Relaxed structures: WReS2Se2

In WReS2Se2, every W atom was replaced by Mo or Sn. Each began in the structure of WReS2Se2, and the atoms and the lattice relaxed within its symmetry.

WReS2Se2 (P3m1), unstable to distortion according to a learned potential, relaxed in r2SCAN+D3(BJ) (VASP):
{"group": "P3m1", "cell": {"a": 3.232, "c": 12.634}, "sites": [["Re", "1c", "2/3", "1/3", 0.2628], ["S", "1a", 0, 0, 0.3781], ["S", "1c", "2/3", "1/3", 0.6188], ["Se", "1a", 0, 0, 0.126], ["Se", "1c", "2/3", "1/3", 0.8746], ["W", "1a", 0, 0, 0.7397]]}

WReS2Se2 (P3m1), unstable to distortion according to a learned potential, relaxed in rev-vdW-DF2 (VASP):
{"group": "P3m1", "cell": {"a": 3.209, "c": 12.78}, "sites": [["Re", "1c", "2/3", "1/3", 0.2646], ["S", "1a", 0, 0, 0.3811], ["S", "1c", "2/3", "1/3", 0.6174], ["Se", "1a", 0, 0, 0.1232], ["Se", "1c", "2/3", "1/3", 0.8748], ["W", "1a", 0, 0, 0.7389]]}

WReS2Se2 (P3m1), unstable to distortion according to a learned potential, relaxed in vdW-DF-C09 (SIESTA):
{"group": "P3m1", "cell": {"a": 3.199, "c": 12.577}, "sites": [["Re", "1c", "2/3", "1/3", 0.2674], ["S", "1a", 0, 0, 0.3858], ["S", "1c", "2/3", "1/3", 0.6129], ["Se", "1a", 0, 0, 0.1207], ["Se", "1c", "2/3", "1/3", 0.8764], ["W", "1a", 0, 0, 0.7368]]}

MoReS2Se2 (P3m1), unstable to distortion according to a learned potential, relaxed in r2SCAN+D3(BJ) (VASP):
{"group": "P3m1", "cell": {"a": 3.235, "c": 12.549}, "sites": [["Mo", "1a", 0, 0, 0.7401], ["Re", "1c", "2/3", "1/3", 0.2623], ["S", "1a", 0, 0, 0.3783], ["S", "1c", "2/3", "1/3", 0.619], ["Se", "1a", 0, 0, 0.125], ["Se", "1c", "2/3", "1/3", 0.8753]]}

MoReS2Se2 (P3m1), unstable to distortion according to a learned potential, relaxed in vdW-DF-C09 (SIESTA):
{"group": "P3m1", "cell": {"a": 3.196, "c": 12.535}, "sites": [["Mo", "1a", 0, 0, 0.737], ["Re", "1c", "2/3", "1/3", 0.2671], ["S", "1a", 0, 0, 0.3861], ["S", "1c", "2/3", "1/3", 0.6135], ["Se", "1a", 0, 0, 0.1199], ["Se", "1c", "2/3", "1/3", 0.8764]]}

SnReS2Se2 (P3m1), unstable to distortion according to a learned potential, relaxed in r2SCAN+D3(BJ) (VASP):
{"group": "P3m1", "cell": {"a": 3.496, "c": 12.219}, "sites": [["Re", "1c", "2/3", "1/3", 0.26], ["S", "1a", 0, 0, 0.3708], ["S", "1c", "2/3", "1/3", 0.61], ["Se", "1a", 0, 0, 0.1337], ["Se", "1c", "2/3", "1/3", 0.8847], ["Sn", "1a", 0, 0, 0.7407]]}

SnReS2Se2 (P3m1), unstable to distortion according to a learned potential, relaxed in vdW-DF-C09 (SIESTA):
{"group": "P3m1", "cell": {"a": 3.5, "c": 11.942}, "sites": [["Re", "1c", "2/3", "1/3", 0.263], ["S", "1a", 0, 0, 0.3772], ["S", "1c", "2/3", "1/3", 0.6007], ["Se", "1a", 0, 0, 0.1291], ["Se", "1c", "2/3", "1/3", 0.8917], ["Sn", "1a", 0, 0, 0.7382]]}
